Relaxed structures: BeFeCo2

In BeFeCo2, every Be atom was replaced by Al or Mn. Each began in the structure of BeFeCo2, and the atoms and the lattice relaxed within its symmetry.

AlFeCo2 (P4/mmm), held on the lattice of BeFeCo2, spin-polarized, relaxed in PBEsol (VASP):
{"group": "P4/mmm", "cell": {"a": 3.784, "c": 2.727}, "sites": [["Al", "1c", 0.5, 0.5, 0], ["Co", "2e", 0, 0.5, 0.5], ["Fe", "1a", 0, 0, 0]]}
